Relaxed structures from a DFT study of Sn on Si's site in Si3N4 (P63/m)

They can include metastable forms and reference structures, such as a clean host or a free molecule. Learned potentials proposed many of the starting structures, and made any amorphous part.

A periodic cell (N48Si35Sn, charge -4), relaxed in r2SCAN:
84
Lattice="3.8028 -6.5866 5.8122 -7.6055 0 5.8122 -3.8028 -6.5866 -5.8122" pbc="T T T"
N -2.792 -8.734 -2.179
N -6.263 -6.416 -2.193
N -2.274 -4.467 -2.178
Si -6.143 -5.425 -0.767
N -4.695 -4.521 -0.786
N -1.121 -11.089 -0.741
Si -3.594 -9.235 -0.705
N -5.202 -8.563 -0.744
N -8.903 -6.789 -0.741
N -1.43 -6.758 -0.739
Si -1.562 -5.037 -0.743
N -1.372 -1.967 -0.715
Si -3.959 -3.946 0.645
N -7.591 -8.771 0.724
N -2.839 -8.665 0.701
Si -1.341 -7.769 0.725
Si -8.962 -7.707 0.735
N -6.16 -6.382 0.715
N -2.361 -4.582 0.728
N -3.8 -2.217 0.713
Si -2.221 -1.504 0.722
N 0.004 -8.68 0.751
Si -5.967 -8.121 0.763
Sn -0.067 -12.268 0.994
N -4.068 -11.028 2.119
N -4.739 -4.44 2.135
Si -2.652 -11.967 2.22
Si -3.341 -9.441 2.216
N -5.145 -8.6 2.185
N -8.942 -6.769 2.205
N -1.426 -6.773 2.187
Si 1.402 -5.452 2.189
Si -6.135 -5.449 2.173
Si -1.575 -5.079 2.182
Si -9.044 -4.991 2.215
N -7.447 -4.362 2.242
N 0.015 -4.394 2.2
Si 0.23 -2.684 2.188
Si -7.368 -2.643 2.198
N -1.374 -1.984 2.17
N -1.826 -10.514 2.442
Si -0.291 -10.621 3.312
N -7.605 -8.793 3.644
N -0.025 -8.842 3.615
Si -5.979 -8.154 3.621
Si 1.548 -8.17 3.618
Si -1.364 -7.748 3.626
N -6.142 -6.398 3.632
N 1.313 -6.433 3.619
N -2.426 -4.619 3.635
Si -3.997 -3.918 3.604
N -3.803 -2.21 3.592
Si -2.219 -1.525 3.623
Si -5.169 -1.157 3.644
N -6.285 -11.253 3.693
N -2.875 -8.554 3.692
Si -8.963 -7.734 3.656
N -6.575 -2.155 3.671
Si -7.865 -10.518 3.763
N -3.688 -10.938 4.993
N -4.831 -4.366 5.049
Si -5.279 -11.624 5.084
Si -3.591 -9.208 5.082
N -5.186 -8.579 5.101
N -1.374 -6.784 5.098
Si -6.189 -5.441 5.086
Si 1.299 -5.425 5.063
Si -1.626 -5.073 5.101
N -7.559 -4.392 5.123
N -0.065 -4.361 5.08
Si -7.385 -2.675 5.111
N -5.883 -11.124 6.549
N -2.771 -8.757 6.547
Si -6.074 -8.149 6.545
Si -1.366 -7.752 6.531
N -6.081 -6.352 6.535
N -2.555 -4.698 6.517
Si -4.07 -3.886 6.549
N 1.211 -6.381 6.556
N -6.516 -2.238 6.556
N -5.135 -8.532 8.004
N -1.48 -6.829 7.996
Si -1.775 -5.111 8.003
N -4.828 -4.391 8.028

A periodic cell (N48Si35Sn), relaxed in HSE06:
84
Lattice="3.8028 -6.5866 5.8122 -7.6055 0 5.8122 -3.8028 -6.5866 -5.8122" pbc="T T T"
N -2.783 -8.756 -2.176
N -2.408 -4.588 -2.186
N -6.257 -6.428 -2.139
Si -4.02 -3.942 -2.105
N -1.131 -11.071 -0.94
Si -3.582 -9.28 -0.728
N -5.161 -8.561 -0.715
N -8.986 -6.81 -0.74
N -1.456 -6.753 -0.74
Si -6.21 -5.452 -0.709
Si -1.584 -5.031 -0.728
N -4.797 -4.452 -0.664
N -1.375 -1.956 -0.74
Sn -0.285 -10.481 0.728
N -7.595 -8.785 0.72
N -2.734 -8.802 0.729
N 0.029 -8.545 0.733
Si -6.006 -8.113 0.733
Si -8.971 -7.736 0.726
Si -1.409 -7.651 0.73
N -6.194 -6.393 0.744
N -2.401 -4.58 0.736
N -3.796 -2.197 0.724
Si -2.206 -1.518 0.723
Si -3.997 -3.913 0.755
Si -2.501 -12.069 2.228
Si -5.42 -11.663 2.17
N -3.839 -10.988 2.168
Si -3.586 -9.279 2.186
N -5.167 -8.56 2.183
N -8.982 -6.808 2.195
N -1.467 -6.755 2.199
Si -6.202 -5.443 2.189
Si 1.383 -5.415 2.166
Si -9.139 -5.084 2.198
Si -1.585 -5.034 2.193
N -7.562 -4.391 2.209
N -4.802 -4.427 2.188
N 0.009 -4.373 2.186
Si -7.38 -2.676 2.181
Si 0.22 -2.659 2.179
N -1.368 -1.959 2.18
N -1.127 -11.082 2.392
N -6.23 -11.213 3.631
Si -7.82 -10.512 3.562
N -2.784 -8.762 3.631
N -0.018 -8.812 3.625
Si -6.005 -8.113 3.641
Si 1.575 -8.133 3.609
Si -8.981 -7.745 3.646
Si -1.385 -7.742 3.626
N -6.19 -6.387 3.641
N 1.326 -6.422 3.581
N -2.424 -4.595 3.641
Si -4.008 -3.91 3.625
N -6.578 -2.166 3.63
N -3.795 -2.21 3.615
Si -2.208 -1.545 3.644
Si -5.166 -1.163 3.625
N -7.599 -8.797 3.653
Si 1.303 -5.481 5.034
Si -5.34 -11.676 5.063
N -3.763 -10.98 5.057
Si -3.579 -9.266 5.084
N -5.159 -8.552 5.09
N -1.408 -6.797 5.083
Si -6.215 -5.406 5.071
Si -1.613 -5.073 5.087
N -7.596 -4.371 5.088
N -4.823 -4.387 5.058
N -0.032 -4.401 5.091
Si -7.389 -2.654 5.082
N -6.078 -11.268 6.536
N -2.773 -8.769 6.538
Si -5.963 -8.028 6.533
Si -1.375 -7.748 6.534
N 1.403 -6.375 6.536
N -6.132 -6.32 6.521
N -2.451 -4.635 6.531
Si -4.019 -3.908 6.505
N -6.585 -2.153 6.537
N -4.822 -4.401 7.941
N -5.16 -8.551 7.98
N -1.4 -6.797 7.984

A periodic cell (N48Si35Sn, charge -1, net moment 1 μB), relaxed in HSE06:
84
Lattice="3.8028 -6.5866 5.8122 -7.6055 0 5.8122 -3.8028 -6.5866 -5.8122" pbc="T T T"
N -2.806 -8.719 -2.188
N -2.403 -4.603 -2.193
N -6.249 -6.438 -2.14
Si -4.019 -3.92 -2.1
N -1.269 -10.928 -1.013
Si -3.578 -9.275 -0.73
N -5.171 -8.567 -0.722
N -8.984 -6.782 -0.737
N -1.41 -6.788 -0.724
Si -6.159 -5.444 -0.721
Si -1.579 -5.066 -0.727
N -1.361 -1.943 -0.725
N -4.744 -4.462 -0.639
Sn -0.22 -10.856 0.734
N -7.603 -8.775 0.704
N -2.783 -8.767 0.725
N 0.015 -8.761 0.732
Si -6.006 -8.112 0.727
Si -1.348 -7.766 0.726
Si -8.973 -7.717 0.725
N -6.178 -6.386 0.74
N -2.379 -4.599 0.738
N -3.78 -2.187 0.74
Si -2.198 -1.482 0.726
Si -3.958 -3.909 0.766
Si -5.455 -11.658 2.175
N -3.886 -10.978 2.165
Si -3.581 -9.274 2.18
N -5.173 -8.563 2.174
N -8.983 -6.785 2.188
N -1.406 -6.791 2.174
Si -6.161 -5.446 2.194
Si 1.386 -5.441 2.156
Si -9.069 -5.052 2.203
Si -1.565 -5.071 2.187
N -4.769 -4.433 2.186
N 0.018 -4.381 2.188
Si -7.369 -2.665 2.189
Si 0.219 -2.661 2.176
N -1.369 -1.96 2.175
Si -2.531 -12.031 2.253
N -7.491 -4.381 2.271
N -1.272 -10.931 2.485
N -6.252 -11.209 3.649
Si -7.85 -10.487 3.555
N -7.602 -8.778 3.603
N -2.802 -8.705 3.627
Si -6.003 -8.122 3.632
Si 1.589 -8.127 3.621
Si -8.983 -7.738 3.638
Si -1.369 -7.743 3.622
N -6.166 -6.397 3.638
N 1.332 -6.423 3.586
N -2.429 -4.626 3.628
Si -4.003 -3.919 3.629
N -6.573 -2.153 3.645
N -3.8 -2.213 3.621
Si -2.21 -1.549 3.641
Si -5.165 -1.153 3.634
N 0.002 -8.797 3.671
N -3.687 -10.963 4.989
Si 1.277 -5.445 5.015
Si -5.271 -11.635 5.051
Si -3.57 -9.246 5.077
N -5.158 -8.56 5.077
N -1.405 -6.799 5.086
Si -6.222 -5.441 5.081
Si -1.63 -5.08 5.089
N -7.595 -4.384 5.098
N -4.833 -4.403 5.055
N -0.073 -4.389 5.086
Si -7.385 -2.664 5.089
N -5.809 -11.058 6.534
N -2.765 -8.763 6.54
Si -6.021 -8.137 6.535
Si -1.364 -7.745 6.538
N -6.172 -6.388 6.521
N 1.374 -6.34 6.54
N -2.476 -4.641 6.527
Si -4.032 -3.9 6.495
N -6.575 -2.156 6.538
N -4.824 -4.416 7.916
N -5.147 -8.547 7.997
N -1.412 -6.794 7.99

A periodic cell (N48Si35Sn, charge -2), relaxed in HSE06:
84
Lattice="3.8028 -6.5866 5.8122 -7.6055 0 5.8122 -3.8028 -6.5866 -5.8122" pbc="T T T"
N -2.799 -8.738 -2.182
N -2.381 -4.576 -2.211
N -6.308 -6.414 -2.148
N -1.112 -11.14 -0.817
Si -3.599 -9.236 -0.719
N -5.194 -8.536 -0.73
N -8.964 -6.766 -0.727
N -1.458 -6.767 -0.734
Si -6.17 -5.43 -0.731
Si -1.591 -5.055 -0.742
N -4.751 -4.455 -0.729
N -1.385 -1.944 -0.729
Sn -0.11 -12.277 0.723
N -7.606 -8.765 0.719
N -2.824 -8.718 0.722
N 0.008 -8.669 0.736
Si -6.018 -8.091 0.732
Si -1.336 -7.768 0.725
Si -8.977 -7.712 0.735
N -6.179 -6.366 0.736
N -2.395 -4.574 0.722
Si -3.987 -3.913 0.71
N -3.814 -2.193 0.726
Si -2.237 -1.499 0.719
Si -2.54 -12.004 2.229
Si -5.449 -11.631 2.195
N -3.877 -10.94 2.184
Si -3.602 -9.231 2.168
N -5.198 -8.54 2.186
N -8.956 -6.772 2.198
N -1.471 -6.767 2.179
Si -6.173 -5.429 2.193
Si 1.392 -5.43 2.168
Si -1.588 -5.061 2.178
Si -9.074 -5.013 2.179
N -4.774 -4.423 2.168
N 0.002 -4.378 2.183
N -7.497 -4.349 2.236
Si 0.213 -2.667 2.178
Si -7.38 -2.629 2.188
N -1.384 -1.951 2.172
N -1.097 -11.147 2.277
Si -0.214 -10.534 3.562
N -7.618 -8.789 3.641
N -0.025 -8.81 3.645
N -2.787 -8.734 3.617
Si 1.557 -8.126 3.604
Si -1.374 -7.732 3.606
N -6.179 -6.378 3.642
N 1.271 -6.419 3.591
N -2.436 -4.592 3.629
Si -4.014 -3.899 3.625
N -3.816 -2.194 3.609
Si -2.232 -1.522 3.633
Si -5.173 -1.127 3.641
N -6.223 -11.189 3.672
Si -7.844 -10.514 3.709
Si -6.027 -8.116 3.658
Si -8.98 -7.73 3.651
N -6.582 -2.132 3.653
N -3.697 -10.938 5.039
Si 1.258 -5.427 5.026
Si -5.276 -11.594 5.093
Si -3.576 -9.22 5.078
N -5.154 -8.538 5.084
N -1.433 -6.779 5.075
Si -6.212 -5.42 5.094
Si -1.638 -5.056 5.088
N -7.601 -4.376 5.087
N -4.825 -4.375 5.07
N -0.074 -4.355 5.074
Si -7.396 -2.659 5.093
N -5.959 -11.108 6.544
N -2.771 -8.734 6.54
Si -6.074 -8.125 6.539
Si -1.373 -7.717 6.534
N 1.206 -6.369 6.538
N -6.105 -6.338 6.529
N -2.472 -4.618 6.541
N -6.546 -2.213 6.543
Si -4.045 -3.891 6.551
N -5.15 -8.525 7.998
N -1.431 -6.772 7.995
N -4.815 -4.397 8.009

A periodic cell (N48Si35Sn, charge -4), relaxed in HSE06:
84
Lattice="3.8028 -6.5866 5.8122 -7.6055 0 5.8122 -3.8028 -6.5866 -5.8122" pbc="T T T"
N -2.796 -8.738 -2.195
N -2.416 -4.594 -2.235
N -6.279 -6.378 -2.139
N -1.187 -11.094 -0.865
N -1.454 -6.792 -0.752
Si -1.643 -5.077 -0.777
Si -3.603 -9.221 -0.723
N -5.144 -8.43 -0.725
N -8.939 -6.773 -0.707
Si -6.156 -5.4 -0.71
N -4.754 -4.409 -0.709
N -1.385 -1.914 -0.73
Sn -0.156 -12.204 0.664
N -7.571 -8.748 0.731
N -2.805 -8.74 0.724
N 0.032 -8.731 0.679
Si -6.008 -8.047 0.734
Si -1.305 -7.819 0.702
Si -8.952 -7.739 0.738
N -2.414 -4.596 0.667
N -3.813 -2.167 0.718
Si -2.244 -1.47 0.718
N -6.161 -6.323 0.759
Si -3.992 -3.895 0.776
N -1.4 -6.821 2.121
Si -1.53 -5.121 2.057
N 0.033 -4.376 2.117
Si -2.531 -11.981 2.236
Si -3.592 -9.227 2.176
N -5.173 -8.509 2.183
N -8.971 -6.776 2.191
Si -6.12 -5.372 2.224
Si -9.069 -5.021 2.185
N -4.747 -4.374 2.237
N -7.499 -4.336 2.247
Si 0.215 -2.668 2.164
Si -7.371 -2.616 2.197
N -1.369 -1.912 2.167
Si -5.412 -11.693 2.317
N -1.097 -11.112 2.275
N -3.866 -10.929 2.251
N -2.384 -4.726 3.414
Si -7.864 -10.531 3.645
Si -0.226 -10.5 3.575
N -7.608 -8.799 3.622
N -0.024 -8.778 3.645
N -2.775 -8.713 3.62
Si -6.029 -8.109 3.647
Si 1.554 -8.087 3.607
Si -8.97 -7.748 3.631
Si -1.373 -7.673 3.626
N -6.225 -6.383 3.636
N 1.259 -6.385 3.578
N -3.768 -2.194 3.635
Si -2.218 -1.488 3.641
N -6.59 -2.116 3.665
Si -5.132 -1.176 3.671
N -6.23 -11.213 3.752
Si -3.819 -3.928 3.865
Si 1.159 -5.378 5.009
Si -5.263 -11.602 5.133
N -3.693 -10.918 5.067
Si -3.564 -9.196 5.084
N -5.143 -8.522 5.075
N -1.471 -6.71 5.077
Si -6.3 -5.429 5.091
Si -1.868 -4.858 5.086
N -7.68 -4.379 5.068
N -5.001 -4.361 5.071
N -0.171 -4.3 5.073
Si -7.404 -2.669 5.092
Si -3.861 -3.922 6.333
Si -6.071 -8.127 6.53
Si -1.368 -7.661 6.527
N -6.155 -6.359 6.522
N 1.194 -6.333 6.535
N -6.563 -2.183 6.533
N -5.958 -11.103 6.565
N -2.77 -8.7 6.551
N -2.442 -4.774 6.749
Si -6.155 -5.394 7.948
N -4.773 -4.383 7.938
N -5.15 -8.506 8.003
N -1.357 -6.813 8.055

A periodic cell (N48Si35Sn, charge +1, net moment 1 μB), relaxed in HSE06:
84
Lattice="3.8028 -6.5866 5.8122 -7.6055 0 5.8122 -3.8028 -6.5866 -5.8122" pbc="T T T"
N -2.792 -8.756 -2.171
N -2.407 -4.593 -2.192
N -6.255 -6.431 -2.136
Si -4.019 -3.957 -2.112
N -1.143 -11.075 -0.94
Si -3.598 -9.289 -0.73
N -5.169 -8.566 -0.711
N -8.982 -6.811 -0.738
N -1.451 -6.752 -0.733
Si -6.206 -5.455 -0.708
Si -1.586 -5.02 -0.728
N -4.797 -4.442 -0.669
N -1.38 -1.963 -0.746
Sn -0.289 -10.558 0.728
N -2.751 -8.805 0.731
N 0.035 -8.555 0.721
Si -6.009 -8.11 0.737
Si -8.976 -7.734 0.73
Si -1.475 -7.635 0.728
N -6.185 -6.391 0.747
N -2.403 -4.584 0.734
N -3.794 -2.196 0.691
Si -2.203 -1.52 0.721
N -7.599 -8.781 0.753
Si -3.996 -3.912 0.753
Si -2.516 -12.082 2.23
Si -5.425 -11.669 2.171
N -3.844 -10.993 2.17
Si -3.599 -9.29 2.192
N -5.177 -8.564 2.19
N -8.977 -6.811 2.206
N -1.456 -6.755 2.189
Si -6.194 -5.44 2.189
Si 1.382 -5.402 2.172
Si -9.129 -5.086 2.197
Si -1.587 -5.022 2.193
N -7.558 -4.393 2.212
N -4.801 -4.421 2.185
N 0.006 -4.371 2.185
Si -7.362 -2.683 2.181
Si 0.215 -2.654 2.177
N -1.373 -1.964 2.18
N -1.14 -11.087 2.394
N -0.014 -8.812 3.524
N -6.231 -11.216 3.638
Si -7.817 -10.527 3.57
N -2.786 -8.759 3.626
Si -5.991 -8.099 3.647
Si 1.592 -8.123 3.605
Si -1.396 -7.737 3.62
N -6.185 -6.383 3.645
N 1.327 -6.421 3.577
N -2.428 -4.606 3.64
Si -4.008 -3.91 3.625
N -6.579 -2.16 3.63
N -3.797 -2.21 3.615
Si -2.211 -1.547 3.646
Si -5.165 -1.163 3.625
Si -9.002 -7.742 3.652
N -7.6 -8.794 3.757
Si 1.29 -5.491 5.036
Si -5.329 -11.681 5.063
N -3.757 -10.98 5.055
Si -3.563 -9.274 5.085
N -5.148 -8.549 5.091
N -1.398 -6.802 5.074
Si -6.214 -5.39 5.067
Si -1.619 -5.076 5.088
N -7.601 -4.368 5.089
N -4.822 -4.379 5.063
N -0.038 -4.408 5.091
Si -7.386 -2.651 5.081
N -6.07 -11.257 6.536
N -2.768 -8.769 6.536
Si -5.891 -7.996 6.533
Si -1.372 -7.747 6.531
N 1.404 -6.379 6.536
N -6.133 -6.311 6.522
N -2.456 -4.644 6.534
Si -4.014 -3.904 6.508
N -6.591 -2.145 6.538
N -4.822 -4.389 7.946
N -5.15 -8.55 7.978
N -1.395 -6.8 7.982

A periodic cell (N48Si35Sn, charge +2), relaxed in HSE06:
84
Lattice="3.8028 -6.5866 5.8122 -7.6055 0 5.8122 -3.8028 -6.5866 -5.8122" pbc="T T T"
N -2.794 -8.751 -2.182
N -6.259 -6.444 -2.157
N -2.409 -4.526 -2.202
N -1.186 -11.046 -0.905
Si -3.654 -9.291 -0.79
N -1.507 -6.736 -0.791
Si -1.55 -4.993 -0.808
N -5.182 -8.547 -0.712
N -9.035 -6.731 -0.702
Si -6.226 -5.462 -0.731
N -4.796 -4.469 -0.709
N -1.357 -2.005 -0.73
Sn -0.951 -9.974 0.722
N -7.631 -8.783 0.748
N -2.778 -8.68 0.719
Si -6.046 -8.113 0.734
Si -8.993 -7.705 0.728
Si -2.181 -6.987 0.724
N -6.2 -6.391 0.736
N -2.493 -4.947 0.738
Si -4.048 -3.977 0.746
N -3.744 -2.277 0.71
Si -2.183 -1.54 0.72
N -3.846 -10.988 2.139
Si -2.514 -12.097 2.214
Si -3.645 -9.295 2.237
N -5.177 -8.535 2.18
N -9.044 -6.736 2.167
N -1.486 -6.747 2.23
Si -6.236 -5.453 2.194
Si 1.374 -5.49 2.163
Si -9.175 -4.989 2.17
N -4.811 -4.463 2.203
N -7.568 -4.377 2.22
N 0.022 -4.392 2.177
Si -7.268 -2.68 2.215
Si 0.231 -2.67 2.168
N -1.38 -2.026 2.181
N -1.16 -11.075 2.335
Si -1.552 -5.006 2.281
N 0.026 -8.804 3.513
N -6.241 -11.173 3.614
Si -7.848 -10.519 3.596
Si -0.234 -10.518 3.642
N -2.705 -8.81 3.587
Si 1.641 -8.135 3.608
Si -1.34 -7.761 3.627
Si -8.995 -7.73 3.604
N -6.261 -6.398 3.639
N 1.305 -6.44 3.603
Si -2.227 -1.561 3.634
N -7.613 -8.781 3.726
Si -5.992 -8.101 3.657
N -2.438 -4.581 3.673
Si -4.049 -3.918 3.658
N -6.491 -2.214 3.682
N -3.81 -2.212 3.653
Si -5.154 -1.128 3.666
N -3.76 -10.969 5.032
N -4.954 -8.406 5.011
Si 1.284 -5.507 5.043
Si -5.376 -11.581 5.053
Si -3.474 -9.274 5.069
N -1.381 -6.822 5.088
Si -6.235 -5.484 5.101
Si -1.634 -5.097 5.118
N -4.841 -4.459 5.095
N -7.584 -4.388 5.128
N -0.048 -4.401 5.109
Si -7.352 -2.668 5.096
N -6.116 -10.951 6.519
N -6.674 -9.597 6.53
N -2.676 -8.83 6.542
Si -5.705 -8.152 6.537
Si -1.311 -7.777 6.547
N -6.267 -6.502 6.534
N 1.356 -6.416 6.533
N -2.468 -4.637 6.543
Si -4.044 -3.921 6.528
N -6.577 -2.158 6.549
N -1.383 -6.808 7.994
Si -1.634 -5.089 7.979
N -4.841 -4.45 7.955
N -4.943 -8.4 8.053

A periodic cell (N48Si35Sn, charge -3, net moment 1 μB), relaxed in HSE06:
84
Lattice="3.8028 -6.5866 5.8122 -7.6055 0 5.8122 -3.8028 -6.5866 -5.8122" pbc="T T T"
N -2.803 -8.714 -2.192
N -6.28 -6.416 -2.163
N -2.399 -4.573 -2.205
N -1.19 -10.989 -0.805
Si -3.576 -9.255 -0.726
N -5.18 -8.546 -0.733
N -8.904 -6.783 -0.729
N -1.454 -6.76 -0.735
Si -6.178 -5.427 -0.744
Si -1.597 -5.046 -0.748
N -4.761 -4.445 -0.726
N -1.403 -1.977 -0.727
Sn -0.039 -12.447 0.744
N -7.585 -8.779 0.714
N -2.833 -8.704 0.723
N 0.015 -8.645 0.741
Si -6 -8.093 0.729
Si -1.338 -7.767 0.723
Si -8.941 -7.719 0.736
N -6.166 -6.367 0.728
N -2.402 -4.584 0.726
Si -3.994 -3.916 0.709
N -3.822 -2.195 0.727
Si -2.244 -1.501 0.718
Si -2.513 -11.983 2.221
Si -5.459 -11.639 2.198
N -3.89 -10.955 2.176
Si -3.586 -9.253 2.171
N -5.182 -8.54 2.185
N -8.874 -6.785 2.2
N -1.471 -6.763 2.18
Si -6.193 -5.432 2.191
Si 1.402 -5.416 2.179
Si -1.583 -5.055 2.18
Si -9.119 -5.035 2.175
N -7.521 -4.361 2.243
N -4.787 -4.423 2.168
N 0.006 -4.368 2.185
Si -7.39 -2.646 2.19
Si 0.215 -2.649 2.174
N -1.405 -1.991 2.166
N -1.169 -11.016 2.264
Si -0.239 -10.522 3.545
N -7.605 -8.783 3.638
N -2.798 -8.724 3.626
Si 1.557 -8.12 3.61
Si -1.379 -7.733 3.605
N -6.166 -6.373 3.648
N 1.298 -6.409 3.6
N -2.443 -4.604 3.63
Si -4.015 -3.902 3.621
N -3.81 -2.2 3.604
N -6.58 -2.141 3.65
Si -2.223 -1.524 3.631
Si -5.169 -1.135 3.642
N -6.242 -11.193 3.664
Si -7.865 -10.503 3.731
N -0.024 -8.797 3.654
Si -6.02 -8.113 3.653
Si -8.967 -7.73 3.651
N -3.719 -10.952 5.028
Si 1.296 -5.402 5.035
Si -5.318 -11.615 5.093
Si -3.586 -9.238 5.078
N -5.152 -8.529 5.086
N -1.445 -6.788 5.077
Si -6.214 -5.414 5.098
Si -1.639 -5.065 5.089
N -7.601 -4.369 5.092
N -4.825 -4.372 5.068
N -0.082 -4.368 5.077
Si -7.397 -2.648 5.094
N -5.966 -11.11 6.54
N -2.777 -8.748 6.541
Si -6.068 -8.114 6.541
Si -1.383 -7.724 6.536
N 1.218 -6.368 6.538
N -6.094 -6.326 6.537
N -2.48 -4.638 6.54
Si -4.04 -3.898 6.55
N -6.531 -2.207 6.539
N -5.149 -8.517 8.002
N -1.442 -6.782 7.996
N -4.811 -4.384 8.005

A periodic cell (N48Si35Sn, charge +1, net moment 1 μB), relaxed in HSE06:
84
Lattice="3.8028 -6.5866 5.8122 -7.6055 0 5.8122 -3.8028 -6.5866 -5.8122" pbc="T T T"
N -2.791 -8.771 -2.171
Si -1.414 -7.704 -2.152
N -2.388 -4.497 -2.19
N -6.249 -6.452 -2.141
N -1.168 -11.074 -0.907
Si -3.647 -9.334 -0.783
Si -1.558 -4.985 -0.763
N -5.175 -8.572 -0.706
N -9.035 -6.734 -0.695
N -1.576 -6.724 -0.734
Si -6.205 -5.459 -0.722
N -4.783 -4.454 -0.7
N -1.348 -1.99 -0.734
Sn -0.956 -9.981 0.728
N -2.751 -8.834 0.719
Si -6.029 -8.113 0.736
Si -8.988 -7.703 0.747
Si -2.485 -7.019 0.725
N -6.211 -6.394 0.738
N -2.412 -4.663 0.738
Si -4.013 -3.932 0.744
N -3.763 -2.227 0.705
Si -2.182 -1.541 0.72
N -7.622 -8.78 0.753
Si -2.498 -12.112 2.224
N -3.847 -11.025 2.159
Si -3.643 -9.336 2.23
N -5.178 -8.566 2.181
N -9.051 -6.736 2.191
N -1.553 -6.737 2.17
Si 1.378 -5.49 2.161
Si -6.212 -5.449 2.189
Si -9.164 -4.986 2.19
Si -1.561 -5.001 2.234
N -7.551 -4.38 2.219
N -4.799 -4.444 2.191
N 0.033 -4.399 2.184
Si -7.263 -2.683 2.214
Si 0.235 -2.679 2.174
N -1.365 -2.004 2.184
N -1.136 -11.106 2.345
N 0.011 -8.793 3.497
N -6.237 -11.166 3.619
Si -7.849 -10.51 3.601
Si -0.222 -10.514 3.646
N -2.707 -8.828 3.575
Si 1.635 -8.145 3.603
Si -1.367 -7.738 3.569
N -6.234 -6.399 3.632
N 1.31 -6.449 3.594
Si -4.035 -3.916 3.649
Si -2.212 -1.568 3.641
N -7.623 -8.767 3.739
Si -5.992 -8.108 3.655
N -2.426 -4.563 3.658
N -6.489 -2.212 3.682
N -3.803 -2.207 3.654
Si -5.152 -1.129 3.668
N -3.749 -10.975 5.036
N -4.956 -8.419 5.01
Si 1.294 -5.521 5.037
Si -5.367 -11.581 5.059
Si -3.47 -9.278 5.06
N -1.414 -6.825 5.059
Si -6.225 -5.483 5.094
Si -1.641 -5.103 5.096
N -4.828 -4.456 5.089
N -7.568 -4.395 5.114
N -0.05 -4.437 5.095
Si -7.35 -2.675 5.097
N -6.095 -10.95 6.528
N -6.673 -9.604 6.527
N -2.686 -8.823 6.537
Si -5.709 -8.157 6.534
Si -1.33 -7.758 6.529
N -6.245 -6.499 6.529
N 1.366 -6.416 6.535
N -2.462 -4.639 6.536
Si -4.036 -3.919 6.527
N -6.57 -2.162 6.552
N -4.944 -8.413 8.049
N -1.406 -6.811 7.993
Si -1.639 -5.095 7.981
N -4.831 -4.449 7.955

A periodic cell (N48Si35Sn), relaxed in DD-RSH-CAM:
84
Lattice="3.8028 -6.5866 5.8122 -7.6055 0 5.8122 -3.8028 -6.5866 -5.8122" pbc="T T T"
N -2.788 -8.759 -2.176
N -2.405 -4.593 -2.187
N -6.255 -6.422 -2.14
Si -4.016 -3.942 -2.106
N -1.126 -11.066 -0.939
Si -3.588 -9.279 -0.728
N -5.166 -8.558 -0.715
N -8.986 -6.817 -0.741
N -1.456 -6.759 -0.74
Si -6.206 -5.447 -0.709
Si -1.582 -5.037 -0.728
N -4.792 -4.447 -0.664
N -1.381 -1.954 -0.739
Sn -0.272 -10.483 0.728
N -7.594 -8.786 0.72
N -2.739 -8.802 0.729
N 0.027 -8.543 0.732
Si -6.009 -8.108 0.733
Si -8.974 -7.743 0.726
Si -1.411 -7.653 0.73
N -6.192 -6.388 0.744
N -2.399 -4.585 0.735
N -3.798 -2.197 0.724
Si -2.21 -1.513 0.723
Si -3.992 -3.914 0.755
Si -2.495 -12.061 2.229
Si -5.416 -11.668 2.17
N -3.838 -10.988 2.169
Si -3.592 -9.278 2.186
N -5.172 -8.557 2.183
N -8.983 -6.815 2.195
N -1.467 -6.76 2.2
Si -6.198 -5.437 2.189
Si 1.387 -5.41 2.166
Si -9.135 -5.091 2.198
Si -1.583 -5.04 2.193
N -7.562 -4.391 2.209
N -4.797 -4.424 2.189
N 0.008 -4.374 2.186
Si -7.387 -2.676 2.18
Si 0.213 -2.659 2.178
N -1.373 -1.957 2.18
N -1.123 -11.076 2.391
N -6.226 -11.217 3.631
Si -7.815 -10.514 3.562
N -2.79 -8.764 3.632
N -0.018 -8.811 3.625
Si -6.008 -8.107 3.641
Si 1.572 -8.126 3.609
Si -8.985 -7.75 3.645
Si -1.389 -7.747 3.627
N -6.188 -6.381 3.641
N 1.329 -6.415 3.582
N -2.42 -4.599 3.641
Si -4.002 -3.911 3.627
N -6.583 -2.168 3.63
N -3.796 -2.21 3.616
Si -2.212 -1.539 3.644
Si -5.17 -1.169 3.625
N -7.6 -8.797 3.652
Si 1.309 -5.474 5.034
Si -5.336 -11.683 5.063
N -3.762 -10.98 5.057
Si -3.586 -9.266 5.084
N -5.165 -8.548 5.091
N -1.408 -6.802 5.084
Si -6.211 -5.401 5.072
Si -1.61 -5.078 5.087
N -7.596 -4.372 5.087
N -4.817 -4.386 5.059
N -0.032 -4.401 5.09
Si -7.395 -2.655 5.081
N -6.07 -11.277 6.536
N -2.779 -8.771 6.537
Si -5.969 -8.022 6.534
Si -1.379 -7.752 6.534
N 1.403 -6.369 6.536
N -6.134 -6.315 6.521
N -2.446 -4.638 6.531
Si -4.012 -3.909 6.507
N -6.59 -2.156 6.537
N -4.817 -4.399 7.941
N -5.166 -8.548 7.98
N -1.401 -6.802 7.984
